Relaxed structures: TiCuAl4

In TiCuAl4, every Cu atom was replaced by Ru, Rh or Ir. Each began in the structure of TiCuAl4, and the atoms and the lattice relaxed within its symmetry.

TiCuAl4 (Cmmm), relaxed in r2SCAN (our DFT code):
{"group": "Cmmm", "cell": {"a": 5.849, "b": 8.879, "c": 4.164}, "sites": [["Al", "4f", 0.25, 0.25, 0.5], ["Al", "4g", 0.2308, 0.5, 0], ["Cu", "2c", 0, 0.5, 0.5], ["Ti", "2d", 0, 0, 0.5]]}

TiCuAl4 (Cmmm), relaxed in PBEsol (our DFT code):
{"group": "Cmmm", "cell": {"a": 5.808, "b": 8.846, "c": 4.155}, "sites": [["Al", "4f", 0.25, 0.25, 0.5], ["Al", "4g", 0.2326, 0.5, 0], ["Cu", "2c", 0, 0.5, 0.5], ["Ti", "2d", 0, 0, 0.5]]}

TiCuAl4 (Cmmm), relaxed in LDA (VASP):
{"group": "Cmmm", "cell": {"a": 5.77, "b": 8.766, "c": 4.116}, "sites": [["Al", "4f", 0.25, 0.25, 0.5], ["Al", "4g", 0.2329, 0.5, 0], ["Cu", "2c", 0, 0.5, 0.5], ["Ti", "2d", 0, 0, 0.5]]}

TiCuAl4 (Cmmm), relaxed in r2SCAN+SOC (our DFT code):
{"group": "Cmmm", "cell": {"a": 5.853, "b": 8.877, "c": 4.162}, "sites": [["Al", "4f", 0.25, 0.25, 0.5], ["Al", "4g", 0.2307, 0.5, 0], ["Cu", "2c", 0, 0.5, 0.5], ["Ti", "2d", 0, 0, 0.5]]}

TiCuAl4 (Cmmm), relaxed in MS1 (VASP):
{"group": "Cmmm", "cell": {"a": 5.83, "b": 8.915, "c": 4.167}, "sites": [["Al", "4f", 0.25, 0.25, 0.5], ["Al", "4g", 0.2312, 0.5, 0], ["Cu", "2c", 0, 0.5, 0.5], ["Ti", "2d", 0, 0, 0.5]]}

TiCuAl4 (Cmmm), relaxed in HSE06 (our DFT code):
{"group": "Cmmm", "cell": {"a": 5.868, "b": 8.888, "c": 4.168}, "sites": [["Al", "4f", 0.25, 0.25, 0.5], ["Al", "4g", 0.2329, 0.5, 0], ["Cu", "2c", 0, 0.5, 0.5], ["Ti", "2d", 0, 0, 0.5]]}

TiCuAl4 (Cmmm), relaxed in HISS+SOC (our DFT code):
{"group": "Cmmm", "cell": {"a": 5.871, "b": 8.873, "c": 4.147}, "sites": [["Al", "4f", 0.25, 0.25, 0.5], ["Al", "4g", 0.2324, 0.5, 0], ["Cu", "2c", 0, 0.5, 0.5], ["Ti", "2d", 0, 0, 0.5]]}

TiRuAl4 (Cmmm), relaxed in PBEsol (our DFT code):
{"group": "Cmmm", "cell": {"a": 5.448, "b": 8.981, "c": 4.428}, "sites": [["Al", "4f", 0.25, 0.25, 0.5], ["Al", "4g", 0.2418, 0.5, 0], ["Ru", "2c", 0, 0.5, 0.5], ["Ti", "2d", 0, 0, 0.5]]}

TiRuAl4 (Cmmm), relaxed in r2SCAN+SOC (our DFT code):
{"group": "Cmmm", "cell": {"a": 5.455, "b": 9.037, "c": 4.451}, "sites": [["Al", "4f", 0.25, 0.25, 0.5], ["Al", "4g", 0.2413, 0.5, 0], ["Ru", "2c", 0, 0.5, 0.5], ["Ti", "2d", 0, 0, 0.5]]}

TiRuAl4 (Cmmm), relaxed in MS1 (VASP):
{"group": "Cmmm", "cell": {"a": 5.452, "b": 9.066, "c": 4.457}, "sites": [["Al", "4f", 0.25, 0.25, 0.5], ["Al", "4g", 0.2417, 0.5, 0], ["Ru", "2c", 0, 0.5, 0.5], ["Ti", "2d", 0, 0, 0.5]]}

TiRuAl4 (Cmmm), relaxed in HSE06 (our DFT code):
{"group": "Cmmm", "cell": {"a": 5.432, "b": 9.021, "c": 4.444}, "sites": [["Al", "4f", 0.25, 0.25, 0.5], ["Al", "4g", 0.2408, 0.5, 0], ["Ru", "2c", 0, 0.5, 0.5], ["Ti", "2d", 0, 0, 0.5]]}

TiRuAl4 (Cmmm), relaxed in HISS+SOC (our DFT code):
{"group": "Cmmm", "cell": {"a": 5.414, "b": 9.002, "c": 4.438}, "sites": [["Al", "4f", 0.25, 0.25, 0.5], ["Al", "4g", 0.2408, 0.5, 0], ["Ru", "2c", 0, 0.5, 0.5], ["Ti", "2d", 0, 0, 0.5]]}

TiRhAl4 (Cmmm), unstable to distortion according to a learned potential, relaxed in PBEsol (our DFT code):
{"group": "Cmmm", "cell": {"a": 5.559, "b": 8.977, "c": 4.351}, "sites": [["Al", "4f", 0.25, 0.25, 0.5], ["Al", "4g", 0.2397, 0.5, 0], ["Rh", "2c", 0, 0.5, 0.5], ["Ti", "2d", 0, 0, 0.5]]}

TiRhAl4 (Cmmm), unstable to distortion according to a learned potential, relaxed in r2SCAN+SOC (our DFT code):
{"group": "Cmmm", "cell": {"a": 5.527, "b": 9.06, "c": 4.397}, "sites": [["Al", "4f", 0.25, 0.25, 0.5], ["Al", "4g", 0.2405, 0.5, 0], ["Rh", "2c", 0, 0.5, 0.5], ["Ti", "2d", 0, 0, 0.5]]}

TiRhAl4 (Cmmm), unstable to distortion according to a learned potential, relaxed in MS1 (VASP):
{"group": "Cmmm", "cell": {"a": 5.503, "b": 9.113, "c": 4.411}, "sites": [["Al", "4f", 0.25, 0.25, 0.5], ["Al", "4g", 0.241, 0.5, 0], ["Rh", "2c", 0, 0.5, 0.5], ["Ti", "2d", 0, 0, 0.5]]}

TiRhAl4 (Cmmm), unstable to distortion according to a learned potential, relaxed in HSE06 (our DFT code):
{"group": "Cmmm", "cell": {"a": 5.425, "b": 9.101, "c": 4.441}, "sites": [["Al", "4f", 0.25, 0.25, 0.5], ["Al", "4g", 0.2429, 0.5, 0], ["Rh", "2c", 0, 0.5, 0.5], ["Ti", "2d", 0, 0, 0.5]]}

TiRhAl4 (Cmmm), unstable to distortion according to a learned potential, relaxed in HISS+SOC (our DFT code):
{"group": "Cmmm", "cell": {"a": 5.381, "b": 9.095, "c": 4.447}, "sites": [["Al", "4f", 0.25, 0.25, 0.5], ["Al", "4g", 0.2436, 0.5, 0], ["Rh", "2c", 0, 0.5, 0.5], ["Ti", "2d", 0, 0, 0.5]]}

TiIrAl4 (Cmmm), unstable to distortion according to a learned potential, relaxed in PBEsol (our DFT code):
{"group": "Cmmm", "cell": {"a": 5.428, "b": 9.087, "c": 4.418}, "sites": [["Al", "4f", 0.25, 0.25, 0.5], ["Al", "4g", 0.244, 0.5, 0], ["Ir", "2c", 0, 0.5, 0.5], ["Ti", "2d", 0, 0, 0.5]]}

TiIrAl4 (Cmmm), unstable to distortion according to a learned potential, relaxed in LDA (VASP):
{"group": "Cmmm", "cell": {"a": 5.398, "b": 9.026, "c": 4.389}, "sites": [["Al", "4f", 0.25, 0.25, 0.5], ["Al", "4g", 0.2447, 0.5, 0], ["Ir", "2c", 0, 0.5, 0.5], ["Ti", "2d", 0, 0, 0.5]]}

TiIrAl4 (Cmmm), unstable to distortion according to a learned potential, relaxed in r2SCAN+SOC (our DFT code):
{"group": "Cmmm", "cell": {"a": 5.411, "b": 9.143, "c": 4.45}, "sites": [["Al", "4f", 0.25, 0.25, 0.5], ["Al", "4g", 0.2447, 0.5, 0], ["Ir", "2c", 0, 0.5, 0.5], ["Ti", "2d", 0, 0, 0.5]]}

TiIrAl4 (Cmmm), unstable to distortion according to a learned potential, relaxed in MS1 (VASP):
{"group": "Cmmm", "cell": {"a": 5.39, "b": 9.204, "c": 4.464}, "sites": [["Al", "4f", 0.25, 0.25, 0.5], ["Al", "4g", 0.245, 0.5, 0], ["Ir", "2c", 0, 0.5, 0.5], ["Ti", "2d", 0, 0, 0.5]]}

TiIrAl4 (Cmmm), unstable to distortion according to a learned potential, relaxed in HSE06 (our DFT code):
{"group": "Cmmm", "cell": {"a": 5.382, "b": 9.135, "c": 4.453}, "sites": [["Al", "4f", 0.25, 0.25, 0.5], ["Al", "4g", 0.2441, 0.5, 0], ["Ir", "2c", 0, 0.5, 0.5], ["Ti", "2d", 0, 0, 0.5]]}

TiIrAl4 (Cmmm), unstable to distortion according to a learned potential, relaxed in HISS+SOC (our DFT code):
{"group": "Cmmm", "cell": {"a": 5.36, "b": 9.11, "c": 4.449}, "sites": [["Al", "4f", 0.25, 0.25, 0.5], ["Al", "4g", 0.2445, 0.5, 0], ["Ir", "2c", 0, 0.5, 0.5], ["Ti", "2d", 0, 0, 0.5]]}
